Relaxed structures: KLaGeS4

One point defect at a time was put into KLaGeS4: S vacancy (site 4 of 4); La vacancy; S interstitial. The perfect cell has 28 atoms. Its lattice was held, and the atoms relaxed.

KLaGeS4 (P21), relaxed in r2SCAN:
{"group": "P2_1", "cell": {"a": 6.72, "b": 6.781, "c": 8.723, "beta": 107.17}, "sites": [["Ge", "2a", 0.2797, 0.9884, 0.1841], ["K", "2a", 0.2318, 0.502, 0.4346], ["La", "2a", 0.2683, 0.5185, 0.9457], ["S", "2a", 0.0826, 0.986, 0.3433], ["S", "2a", 0.0883, 0.9434, 0.9308], ["S", "2a", 0.4774, 0.2554, 0.2152], ["S", "2a", 0.4846, 0.2497, 0.7695]]}

KLaGeS4 (P21), relaxed in PBEsol:
{"group": "P2_1", "cell": {"a": 6.627, "b": 6.673, "c": 8.678, "beta": 107.33}, "sites": [["Ge", "2a", 0.281, 0.9888, 0.1832], ["K", "2a", 0.2338, 0.5029, 0.4349], ["La", "2a", 0.2683, 0.5181, 0.9457], ["S", "2a", 0.0827, 0.9861, 0.3445], ["S", "2a", 0.0863, 0.9407, 0.928], ["S", "2a", 0.4785, 0.2463, 0.7701], ["S", "2a", 0.4822, 0.2604, 0.2157]]}

A neutral S vacancy (site 4 of 4) in KLaGeS4 (P21), 28-atom cell, relaxed in r2SCAN:
27
Lattice="4.1142 0 8.3496 -6.7199 6.7806 -0.0245 -6.7199 -6.7806 -0.0245" pbc="T T T"
La -8.588 3.413 0.375
La -8.623 -3.298 0.461
S -7.501 -0.39 0.536
S -0.84 -0.466 0.64
Ge -5.171 -2.979 1.301
Ge -5.313 3.234 1.544
S -10.813 -1.712 1.783
S -10.57 1.928 1.817
S -3.888 1.564 1.927
S -6.913 -3.254 2.75
S -7.076 3.221 2.833
K -6.431 -0.001 3.639
K 0.506 0.238 3.619
K -2.936 3.392 4.67
K -3.04 -3.51 4.758
S -2.275 -0.148 5.444
S -9.015 -0.164 5.52
S -5.512 -1.714 6.442
S 1.21 -1.752 6.47
S -5.245 1.708 6.476
S 1.421 1.671 6.587
Ge -4.027 -0.119 6.763
Ge 2.675 -0.131 6.87
S -1.927 -3.834 7.67
S -1.805 2.915 7.76
La -0.702 0.048 7.854
La -7.403 0.228 7.94

A neutral S vacancy (site 4 of 4) in KLaGeS4 (P21), 28-atom cell, relaxed in PBEsol:
27
Lattice="4.0347 0 8.2877 -6.6274 6.6726 -0.0059 -6.6274 -6.6726 -0.0059" pbc="T T T"
La -8.475 3.37 0.396
La -8.509 -3.259 0.488
S -7.371 -0.434 0.585
S -0.832 -0.468 0.657
Ge -5.095 -2.914 1.267
Ge -5.238 3.188 1.546
S -10.637 -1.651 1.808
S -10.407 1.881 1.828
S -3.803 1.516 1.922
S -6.805 -3.178 2.754
S -6.996 3.178 2.845
K -6.339 0.024 3.648
K 0.502 0.258 3.589
K -2.908 3.338 4.65
K -3.037 -3.436 4.731
S -2.251 -0.142 5.415
S -8.894 -0.168 5.5
S -5.494 -1.709 6.44
S 1.143 -1.749 6.419
S -5.214 1.709 6.463
S 1.353 1.679 6.535
Ge -3.991 -0.119 6.756
Ge 2.613 -0.123 6.818
S -1.942 -3.804 7.598
S -1.811 2.848 7.701
La -0.702 0.039 7.811
La -7.323 0.215 7.915

A neutral La vacancy in KLaGeS4 (P21), 28-atom cell, spin-polarized, relaxed in r2SCAN:
27
Lattice="4.1142 0 8.3496 -6.7199 6.7806 -0.0245 -6.7199 -6.7806 -0.0245" pbc="T T T"
La -8.915 -3.715 0.399
La -8.404 3.706 0.351
S -7.177 -0.639 0.569
S -0.972 -0.184 0.612
S -5.2 -1.119 0.762
Ge -5.55 -3.371 1.265
Ge -5.236 3.48 1.795
S -3.784 -4.523 1.857
S -10.594 -1.561 2.034
S -3.987 1.724 2.221
S -7.138 -3.525 2.723
S -7.102 3.477 2.923
K 0.4 -0.048 3.776
K -6.206 0.105 3.787
K -2.985 -3.489 4.765
K -2.747 3.22 4.858
S -2.415 -0.299 5.096
S -8.844 -0.171 5.555
S 1.449 1.607 6.309
S -5.215 4.864 6.264
S -5.411 -1.789 6.57
Ge -3.791 -0.27 6.696
Ge 2.703 -0.13 6.741
S -5.061 1.546 6.826
S -2.058 -4.097 7.643
S -1.549 3.584 7.942
La -7.389 -0.04 8.015

A neutral La vacancy in KLaGeS4 (P21), 28-atom cell, spin-polarized, relaxed in PBEsol:
27
Lattice="4.0347 0 8.2877 -6.6274 6.6726 -0.0059 -6.6274 -6.6726 -0.0059" pbc="T T T"
La -8.769 -3.643 0.433
La -8.285 3.654 0.376
S -7.103 -0.701 0.572
S -0.975 -0.162 0.648
S -5.099 -1.07 0.792
Ge -5.44 -3.329 1.265
S -3.689 -4.531 1.843
Ge -5.149 3.428 1.798
S -10.387 -1.521 2.063
S -3.909 1.657 2.207
S -7.02 -3.474 2.745
S -7.015 3.437 2.935
K 0.395 -0.042 3.762
K -6.122 0.105 3.795
K -2.981 -3.463 4.735
K -2.733 3.187 4.825
S -2.442 -0.302 4.991
S -8.736 -0.149 5.555
S 1.362 1.629 6.279
S -5.194 4.764 6.252
S -5.411 -1.776 6.555
Ge -3.765 -0.271 6.645
Ge 2.628 -0.108 6.712
S -5.038 1.555 6.775
S -2.049 -4.055 7.583
S -1.543 3.579 7.882
La -7.31 -0.03 8.012

A neutral S interstitial in KLaGeS4 (P21), 28-atom cell, relaxed in r2SCAN:
29
Lattice="4.1142 0 8.3496 -6.7199 6.7806 -0.0245 -6.7199 -6.7806 -0.0245" pbc="T T T"
La -8.625 3.19 0.506
La -8.594 -3.684 0.594
S -7.438 0.305 0.604
S -0.759 0.197 0.745
Ge -5.242 -3.385 1.599
Ge -5.291 3.348 1.589
S -4.086 1.507 1.771
S -3.775 -1.768 1.916
S -10.718 1.571 1.868
S -10.518 -1.832 1.978
S -7.008 3.35 2.942
S -6.947 -3.325 2.952
K 0.748 -0.238 3.683
K -6.168 -0.137 3.685
K -2.99 -3.785 4.73
K -3.025 3.582 4.765
S -2.669 -0.622 5.436
S -1.443 1.014 5.363
S -8.922 -0.077 5.56
S -5.474 1.58 6.487
S 1.461 1.636 6.555
S -5.216 4.945 6.581
S -5.404 -1.934 6.739
Ge -4.197 -0.125 6.987
Ge 2.788 -0.055 6.954
S -1.789 -3.179 7.835
La -0.666 -0.242 7.786
S -1.848 3.744 7.864
La -7.405 -0.215 8.013

A neutral S interstitial in KLaGeS4 (P21), 28-atom cell, relaxed in PBEsol:
29
Lattice="4.0347 0 8.2877 -6.6274 6.6726 -0.0059 -6.6274 -6.6726 -0.0059" pbc="T T T"
La -8.509 3.156 0.527
La -8.473 -3.628 0.619
S -7.32 0.344 0.66
S -0.754 0.196 0.762
Ge -5.163 -3.334 1.605
Ge -5.214 3.294 1.571
S -4.014 1.446 1.765
S -3.696 -1.707 1.916
S -10.537 1.516 1.887
S -10.338 -1.778 1.978
S -6.918 3.306 2.947
S -6.86 -3.3 2.976
K 0.744 -0.243 3.649
K -6.077 -0.15 3.691
K -2.967 -3.743 4.708
K -3.039 3.503 4.729
S -1.403 1.006 5.325
S -2.654 -0.615 5.421
S -8.815 -0.089 5.536
S -5.464 1.587 6.478
S 1.39 1.639 6.514
S -5.2 4.829 6.543
S -5.365 -1.931 6.718
Ge 2.716 -0.065 6.905
Ge -4.167 -0.11 6.988
La -0.685 -0.237 7.736
S -1.794 -3.105 7.778
S -1.853 3.703 7.783
La -7.327 -0.207 7.981
